Relaxed structures: V8Sn

Films of V8Sn with (101) faces were cut to different thicknesses. Each has the bulk's composition, and bare surfaces. Indices refer to the conventional cell of the ordered crystal (I4/mmm). On the cubic axes of the simpler crystal in which V and Sn aren't told apart, (101) is of the type {310}. The in-plane lattice was held at the bulk's, and all atoms relaxed.

The (101) surface of V8Sn (I4/mmm), 5.8 Å film, relaxed in r2SCAN:
18
Lattice="6.6359 -0.0011 0 -0.3533 6.6265 0 0 0 17.8394" pbc="T T F"
V 2.042 0.399 6.778
V 3.783 2.704 6.845
V 5.992 4.565 6.778
Sn 5.931 0.668 6.997
V 1.459 2.76 7.533
V 3.604 5.022 7.533
V 1.083 5.265 8.435
V 3.515 0.912 8.455
V 5.558 3.067 8.455
V 1.008 1.091 9.384
V 3.086 3.365 9.404
V 5.247 5.561 9.384
V 0.565 3.607 10.307
V 2.71 5.869 10.307
Sn 5.228 1.334 10.842
V 0.386 5.925 10.995
V 2.48 1.604 11.061
V 4.812 4.063 11.061

The (101) surface of V8Sn (I4/mmm), 5.8 Å film, relaxed in PBEsol:
18
Lattice="6.5908 0 0 -0.3498 6.5815 0 0 0 17.8394" pbc="T T F"
V 2.02 0.451 6.811
V 5.898 4.54 6.811
V 3.736 2.707 6.868
Sn 5.867 0.686 6.984
V 1.445 2.764 7.543
V 3.557 4.992 7.543
V 1.075 5.23 8.399
V 3.493 0.915 8.495
V 5.513 3.045 8.495
V 0.999 1.076 9.344
V 5.22 5.527 9.344
V 3.067 3.342 9.44
V 0.585 3.58 10.297
V 2.697 5.807 10.297
Sn 5.215 1.304 10.855
V 2.472 1.539 11.029
V 4.835 4.031 11.029
V 0.406 5.865 10.972

The (101) surface of V8Sn (I4/mmm), 8.6 Å film, relaxed in r2SCAN:
27
Lattice="6.6359 -0.0011 0 -0.3533 6.6265 0 0 0 20.719" pbc="T T F"
V 1.946 0.296 6.79
V 3.74 2.744 6.817
V 6.09 4.666 6.79
Sn 5.865 0.73 6.96
V 1.421 2.767 7.575
V 3.594 5.06 7.575
V 3.429 0.926 8.361
V 5.54 3.152 8.361
V 1.086 5.262 8.494
V 1.087 1.123 9.308
V 5.219 5.48 9.308
V 3.13 3.323 9.466
Sn 5.227 1.335 10.36
V 0.699 3.559 10.36
V 2.766 5.739 10.36
V 0.334 5.974 11.253
V 2.731 1.548 11.411
V 4.882 3.816 11.411
V 2.378 4.036 12.225
V 0.389 1.745 12.358
V 4.56 6.144 12.358
V -0.13 4.238 13.144
V 2.044 6.53 13.144
Sn 4.589 1.94 13.759
V 1.872 2.375 13.929
V 4.01 4.63 13.929
V -0.276 6.553 13.902

The (101) surface of V8Sn (I4/mmm), 8.6 Å film, relaxed in PBEsol:
27
Lattice="6.5908 0 0 -0.3498 6.5815 0 0 0 20.719" pbc="T T F"
V 1.933 0.286 6.825
V 3.708 2.733 6.844
V 6.058 4.636 6.825
Sn 5.826 0.726 6.982
V 1.418 2.758 7.594
V 3.562 5.019 7.594
V 3.41 0.921 8.384
V 5.503 3.127 8.384
V 1.075 5.231 8.51
V 1.082 1.118 9.317
V 5.182 5.442 9.317
V 3.112 3.299 9.474
Sn 5.192 1.327 10.36
V 0.696 3.536 10.36
V 2.747 5.699 10.36
V 0.331 5.936 11.245
V 2.71 1.536 11.402
V 4.851 3.794 11.402
V 2.368 4.005 12.209
V 0.382 1.733 12.335
V 4.531 6.108 12.335
V -0.12 4.216 13.125
V 2.024 6.477 13.125
Sn 4.558 1.928 13.737
V 1.859 2.368 13.894
V 3.975 4.599 13.894
V -0.266 6.502 13.875

The (101) surface of V8Sn (I4/mmm), 11.5 Å film, relaxed in r2SCAN:
36
Lattice="6.6359 -0.0011 0 -0.3533 6.6265 0 0 0 23.5987" pbc="T T F"
V 1.97 0.279 6.766
V 3.778 2.709 6.777
V 6.109 4.643 6.766
Sn 5.895 0.701 6.967
V 1.468 2.789 7.537
V 3.576 5.012 7.537
V 3.439 0.914 8.353
V 5.552 3.142 8.353
V 1.09 5.258 8.466
V 1.104 1.109 9.303
V 5.234 5.464 9.303
V 3.134 3.32 9.417
Sn 5.248 1.315 10.381
V 0.72 3.56 10.384
V 2.766 5.717 10.384
V 2.606 1.503 11.268
V 4.92 3.943 11.268
V 0.387 5.925 11.327
V 0.507 1.836 12.331
V 2.373 4.041 12.272
V 4.476 6.021 12.331
Sn 4.502 2.023 13.217
V -0.006 4.248 13.215
V 2.04 6.406 13.215
V 6.615 0.018 14.182
V 2.009 2.23 14.295
V 4.162 4.501 14.295
V 1.67 4.708 15.132
V 4.197 0.196 15.246
V 6.31 2.424 15.246
V 1.646 0.55 16.062
V 5.82 4.953 16.062
Sn 3.854 2.637 16.632
V 5.971 0.629 16.821
V 1.143 3.061 16.832
V 3.287 5.321 16.832

The (101) surface of V8Sn (I4/mmm), 11.5 Å film, relaxed in PBEsol:
36
Lattice="6.5908 0 0 -0.3498 6.5815 0 0 0 23.5987" pbc="T T F"
V 1.958 0.268 6.813
V 3.746 2.698 6.82
V 6.077 4.612 6.813
Sn 5.856 0.697 7.001
V 1.463 2.773 7.572
V 3.55 4.973 7.572
V 3.422 0.906 8.388
V 5.518 3.116 8.388
V 1.078 5.227 8.495
V 1.1 1.103 9.322
V 5.198 5.425 9.322
V 3.116 3.295 9.439
Sn 5.216 1.304 10.392
V 0.717 3.54 10.397
V 2.744 5.677 10.397
V 2.591 1.503 11.273
V 4.878 3.914 11.273
V 0.383 5.887 11.332
V 0.502 1.815 12.325
V 2.36 4.012 12.267
V 4.456 5.984 12.325
Sn 4.468 2.013 13.207
V -0.001 4.221 13.202
V 2.025 6.358 13.202
V 6.567 0.022 14.16
V 1.993 2.214 14.276
V 4.135 4.474 14.276
V 1.664 4.671 15.104
V 4.165 0.201 15.211
V 6.261 2.411 15.211
V 1.63 0.544 16.027
V 5.784 4.925 16.027
Sn 3.827 2.62 16.598
V 5.938 0.619 16.779
V 1.135 3.049 16.786
V 3.256 5.286 16.786
